Relaxed structures: AuGa2

One point defect at a time was put into AuGa2: Au vacancy; Ga-on-Au antisite; H interstitial. The perfect cell has 24 atoms. Its lattice was held, and the atoms relaxed.

A neutral Au vacancy in AuGa2 (Fm-3m), 24-atom cell, relaxed in r2SCAN (VASP):
{"group": "Fm-3m", "cell": {"a": 12.208}, "sites": [["Au", "4b", 0, 0, 0.5], ["Au", "24d", 0, 0.25, 0.25], ["Ga", "32f", 0.1153, 0.1153, 0.1153], ["Ga", "32f", 0.1257, 0.1257, 0.3743]]}

A neutral Au vacancy in AuGa2 (Fm-3m), 24-atom cell, relaxed in PBEsol (GPAW):
{"group": "Fm-3m", "cell": {"a": 12.2}, "sites": [["Au", "4b", 0, 0, 0.5], ["Au", "24d", 0, 0.25, 0.25], ["Ga", "32f", 0.1159, 0.1159, 0.1159], ["Ga", "32f", 0.1258, 0.1258, 0.3742]]}

A neutral Ga-on-Au antisite in AuGa2 (Fm-3m), 24-atom cell, relaxed in r2SCAN (VASP):
{"group": "Fm-3m", "cell": {"a": 12.208}, "sites": [["Au", "4b", 0, 0, 0.5], ["Au", "24d", 0, 0.25, 0.25], ["Ga", "4a", 0, 0, 0], ["Ga", "32f", 0.1245, 0.1245, 0.3755], ["Ga", "32f", 0.1263, 0.1263, 0.1263]]}

A neutral Ga-on-Au antisite in AuGa2 (Fm-3m), 24-atom cell, relaxed in PBEsol (GPAW):
{"group": "Fm-3m", "cell": {"a": 12.2}, "sites": [["Au", "4b", 0, 0, 0.5], ["Au", "24d", 0, 0.25, 0.25], ["Ga", "4a", 0, 0, 0], ["Ga", "32f", 0.1245, 0.1245, 0.3755], ["Ga", "32f", 0.1264, 0.1264, 0.1264]]}

A neutral H interstitial in AuGa2 (Fm-3m), 24-atom cell, relaxed in r2SCAN (VASP):
{"group": "Imm2", "cell": {"a": 8.632, "b": 12.208, "c": 8.632}, "sites": [["Au", "2a", 0, 0, 0.4857], ["Au", "2a", 0, 0, 0.9958], ["Au", "2b", 0, 0.5, 0.5308], ["Au", "2b", 0, 0.5, 0.9865], ["Au", "8e", 0.2495, 0.242, 0.748], ["Ga", "4d", 0, 0.1191, 0.7417], ["Ga", "4d", 0, 0.1276, 0.2439], ["Ga", "4d", 0, 0.3631, 0.7584], ["Ga", "4d", 0, 0.3663, 0.2878], ["Ga", "8e", 0.2484, 0.1245, 0.0072], ["Ga", "8e", 0.2495, 0.1257, 0.4927], ["H", "2b", 0, 0.5, 0.196]]}

A neutral H interstitial in AuGa2 (Fm-3m), 24-atom cell, relaxed in PBEsol (GPAW):
{"group": "Imm2", "cell": {"a": 8.627, "b": 12.2, "c": 8.627}, "sites": [["Au", "2a", 0, 0, 0.4956], ["Au", "2a", 0, 0, 0.9936], ["Au", "2b", 0, 0.5, 0.5146], ["Au", "2b", 0, 0.5, 0.9974], ["Au", "8e", 0.2474, 0.2502, 0.7487], ["Ga", "4d", 0, 0.1221, 0.2464], ["Ga", "4d", 0, 0.124, 0.7453], ["Ga", "4d", 0, 0.3579, 0.278], ["Ga", "4d", 0, 0.3726, 0.7559], ["Ga", "8e", 0.2485, 0.1245, 0.0008], ["Ga", "8e", 0.2495, 0.1257, 0.4994], ["H", "2b", 0, 0.5, 0.2024]]}
